Relaxed structures: HfGe

Films of HfGe with (001) faces were cut to different thicknesses. Each has the bulk's composition, and bare surfaces. The in-plane lattice was held at the bulk's, and all atoms relaxed.

HfGe (Fm-3m), relaxed in r2SCAN+SOC (our DFT code):
{"group": "Fm-3m", "cell": {"a": 5.412}, "sites": [["Ge", "4b", 0, 0, 0.5], ["Hf", "4a", 0, 0, 0]]}

HfGe (Fm-3m), relaxed in optB88-vdW (CP2K):
{"group": "Fm-3m", "cell": {"a": 5.455}, "sites": [["Ge", "4b", 0, 0, 0.5], ["Hf", "4a", 0, 0, 0]]}

The (001) surface of HfGe (Fm-3m), 5.4 Å film, relaxed in r2SCAN (our DFT code):
4
Lattice="3.8301 0 0 0 3.8301 0 0 0 15.6847" pbc="T T F"
Ge 0 0 6.254
Hf 1.915 1.915 6.685
Hf 0 0 9
Ge 1.915 1.915 9.431

The (001) surface of HfGe (Fm-3m), 5.4 Å film, relaxed in PBEsol (our DFT code):
4
Lattice="3.7967 0 0 0 3.7967 0 0 0 15.6847" pbc="T T F"
Ge 0 0 6.243
Hf 1.898 1.898 6.708
Hf 0 0 8.976
Ge 1.898 1.898 9.442

The (001) surface of HfGe (Fm-3m), 5.4 Å film, relaxed in r2SCAN+SOC (our DFT code):
4
Lattice="3.8267 0 0 0 3.8267 0 0 0 15.6847" pbc="T T F"
Ge 0 0 6.254
Hf 1.913 1.913 6.686
Hf 0 0 8.999
Ge 1.913 1.913 9.431

The (001) surface of HfGe (Fm-3m), 5.4 Å film, relaxed in optB88-vdW (CP2K):
4
Lattice="3.8575 0 0 0 3.8575 0 0 0 15.6847" pbc="T T F"
Ge 0 0 6.216
Hf 1.929 1.929 6.701
Hf 0 0 8.984
Ge 1.929 1.929 9.469

The (001) surface of HfGe (Fm-3m), 10.7 Å film, relaxed in r2SCAN (our DFT code):
8
Lattice="3.8301 0 0 0 3.8301 0 0 0 21.054" pbc="T T F"
Ge 0 0 6.272
Hf 1.915 1.915 6.624
Hf 0 0 9.132
Ge 1.915 1.915 9.243
Ge 0 0 11.811
Hf 1.915 1.915 11.922
Hf 0 0 14.43
Ge 1.915 1.915 14.782

The (001) surface of HfGe (Fm-3m), 10.7 Å film, relaxed in PBEsol (our DFT code):
8
Lattice="3.7967 0 0 0 3.7967 0 0 0 21.054" pbc="T T F"
Ge 0 0 6.288
Hf 1.898 1.898 6.673
Hf 0 0 9.119
Ge 1.898 1.898 9.277
Ge 0 0 11.777
Hf 1.898 1.898 11.935
Hf 0 0 14.381
Ge 1.898 1.898 14.766

The (001) surface of HfGe (Fm-3m), 10.7 Å film, relaxed in r2SCAN+SOC (our DFT code):
8
Lattice="3.8267 0 0 0 3.8267 0 0 0 21.054" pbc="T T F"
Ge 0 0 6.276
Hf 1.913 1.913 6.625
Hf 0 0 9.132
Ge 1.913 1.913 9.242
Ge 0 0 11.812
Hf 1.913 1.913 11.922
Hf 0 0 14.429
Ge 1.913 1.913 14.778

The (001) surface of HfGe (Fm-3m), 10.7 Å film, relaxed in optB88-vdW (CP2K):
8
Lattice="3.8575 0 0 0 3.8575 0 0 0 21.054" pbc="T T F"
Ge 0 0 6.216
Hf 1.929 1.929 6.621
Hf 0 0 9.098
Ge 1.929 1.929 9.255
Ge 0 0 11.799
Hf 1.929 1.929 11.956
Hf 0 0 14.433
Ge 1.929 1.929 14.838

The (001) surface of HfGe (Fm-3m), 16.1 Å film, relaxed in r2SCAN (our DFT code):
12
Lattice="3.8301 0 0 0 3.8301 0 0 0 26.4233" pbc="T T F"
Ge 0 0 6.264
Hf 1.915 1.915 6.587
Hf 0 0 9.136
Ge 1.915 1.915 9.199
Ge 0 0 11.821
Hf 1.915 1.915 11.897
Hf 0 0 14.526
Ge 1.915 1.915 14.603
Ge 0 0 17.224
Hf 1.915 1.915 17.288
Hf 0 0 19.836
Ge 1.915 1.915 20.159

The (001) surface of HfGe (Fm-3m), 16.1 Å film, relaxed in PBEsol (our DFT code):
12
Lattice="3.7967 0 0 0 3.7967 0 0 0 26.4233" pbc="T T F"
Ge 0 0 6.298
Hf 1.898 1.898 6.656
Hf 0 0 9.14
Ge 1.898 1.898 9.257
Ge 0 0 11.808
Hf 1.898 1.898 11.927
Hf 0 0 14.496
Ge 1.898 1.898 14.615
Ge 0 0 17.166
Hf 1.898 1.898 17.284
Hf 0 0 19.768
Ge 1.898 1.898 20.125

The (001) surface of HfGe (Fm-3m), 16.1 Å film, relaxed in r2SCAN+SOC (our DFT code):
12
Lattice="3.8267 0 0 0 3.8267 0 0 0 26.4233" pbc="T T F"
Ge 0 0 6.267
Hf 1.913 1.913 6.588
Hf 0 0 9.136
Ge 1.913 1.913 9.199
Ge 0 0 11.824
Hf 1.913 1.913 11.896
Hf 0 0 14.527
Ge 1.913 1.913 14.6
Ge 0 0 17.224
Hf 1.913 1.913 17.287
Hf 0 0 19.836
Ge 1.913 1.913 20.156

The (001) surface of HfGe (Fm-3m), 16.1 Å film, relaxed in optB88-vdW (CP2K):
12
Lattice="3.8575 0 0 0 3.8575 0 0 0 26.4233" pbc="T T F"
Ge 0 0 6.196
Hf 1.929 1.929 6.56
Hf 0 0 9.093
Ge 1.929 1.929 9.185
Ge 0 0 11.798
Hf 1.929 1.929 11.902
Hf 0 0 14.521
Ge 1.929 1.929 14.626
Ge 0 0 17.238
Hf 1.929 1.929 17.33
Hf 0 0 19.863
Ge 1.929 1.929 20.227

The (001) surface of HfGe (Fm-3m), 21.5 Å film, relaxed in r2SCAN (our DFT code):
16
Lattice="3.8301 0 0 0 3.8301 0 0 0 31.7926" pbc="T T F"
Ge 0 0 6.245
Hf 1.915 1.915 6.561
Hf 0 0 9.115
Ge 1.915 1.915 9.175
Ge 0 0 11.809
Hf 1.915 1.915 11.868
Hf 0 0 14.526
Ge 1.915 1.915 14.564
Ge 0 0 17.228
Hf 1.915 1.915 17.266
Hf 0 0 19.925
Ge 1.915 1.915 19.983
Ge 0 0 22.618
Hf 1.915 1.915 22.678
Hf 0 0 25.231
Ge 1.915 1.915 25.547

The (001) surface of HfGe (Fm-3m), 21.5 Å film, relaxed in PBEsol (our DFT code):
16
Lattice="3.7967 0 0 0 3.7967 0 0 0 31.7926" pbc="T T F"
Ge 0 0 6.303
Hf 1.898 1.898 6.65
Hf 0 0 9.148
Ge 1.898 1.898 9.25
Ge 0 0 11.825
Hf 1.898 1.898 11.913
Hf 0 0 14.521
Ge 1.898 1.898 14.592
Ge 0 0 17.201
Hf 1.898 1.898 17.272
Hf 0 0 19.879
Ge 1.898 1.898 19.967
Ge 0 0 22.543
Hf 1.898 1.898 22.645
Hf 0 0 25.143
Ge 1.898 1.898 25.489

The (001) surface of HfGe (Fm-3m), 21.5 Å film, relaxed in r2SCAN+SOC (our DFT code):
16
Lattice="3.8267 0 0 0 3.8267 0 0 0 31.7926" pbc="T T F"
Ge 0 0 6.249
Hf 1.913 1.913 6.563
Hf 0 0 9.115
Ge 1.913 1.913 9.175
Ge 0 0 11.812
Hf 1.913 1.913 11.866
Hf 0 0 14.526
Ge 1.913 1.913 14.563
Ge 0 0 17.229
Hf 1.913 1.913 17.266
Hf 0 0 19.927
Ge 1.913 1.913 19.981
Ge 0 0 22.618
Hf 1.913 1.913 22.678
Hf 0 0 25.23
Ge 1.913 1.913 25.544

The (001) surface of HfGe (Fm-3m), 21.5 Å film, relaxed in optB88-vdW (CP2K):
16
Lattice="3.8575 0 0 0 3.8575 0 0 0 31.7926" pbc="T T F"
Ge 0 0 6.159
Hf 1.929 1.929 6.507
Hf 0 0 9.061
Ge 1.929 1.929 9.135
Ge 0 0 11.775
Hf 1.929 1.929 11.849
Hf 0 0 14.515
Ge 1.929 1.929 14.56
Ge 0 0 17.233
Hf 1.929 1.929 17.278
Hf 0 0 19.944
Ge 1.929 1.929 20.018
Ge 0 0 22.658
Hf 1.929 1.929 22.732
Hf 0 0 25.286
Ge 1.929 1.929 25.634
